WAsBr (P-6m2)

This crystal was derived from WAsCl (P-6m2; itself made from WSe2 by substitution) by replacing Cl by Br.

GPAW relaxed the cell in PBE+D3(BJ), with GPAW's PBE PAW data sets, plane waves to 600 eV, Gaussian smearing of 0.1 eV, D3(BJ) dispersion.

Computing times, on virtual CPUs of a shared server
Method | k-points | One run
PBE+D3(BJ) (GPAW) | 15×15×3 | 2.3 min on 2 CPUs
One run is the wall time to compute the 6-atom cell from scratch, at fixed geometry with those k-points, plus any analysis of its bands, orbitals and charges, which differs between methods.

A machine-learned potential finds that this structure, once disturbed, distorts and gains at least 136 meV per atom. The density of states is a broadened average over interpolated bands, and can be 20% or more from the value at the Fermi level itself. The formation energy's elemental references include the Br2 molecule.

The crystal is hexagonal (P-6m2). Its primitive cell in JSON:
{"lattice_angstrom": [[3.1238, 0.0, 0.0], [-1.5619, 2.7053, 0.0], [0.0, 0.0, 13.6211]], "species": ["Br", "Br", "As", "As", "W", "W"], "fractional": [[0.0, 0.0, 0.6431], [0.0, 0.0, 0.3569], [0.3333, 0.6667, 0.1377], [0.3333, 0.6667, 0.8623], [0.3333, 0.6667, 0.5], [0.0, 0.0, 0.0]]}

Formation energy (eV/atom): PBE+D3(BJ) gives 0.172
Volume per atom (Å³): PBE+D3(BJ) gives 19.19
Density of states at E_F (states/eV per atom): PBE+D3(BJ) gives 0.78

It has no band gap in PBE+D3(BJ), and the states at the Fermi level are mainly W d.

In PBE+D3(BJ) it is unstable against its elements.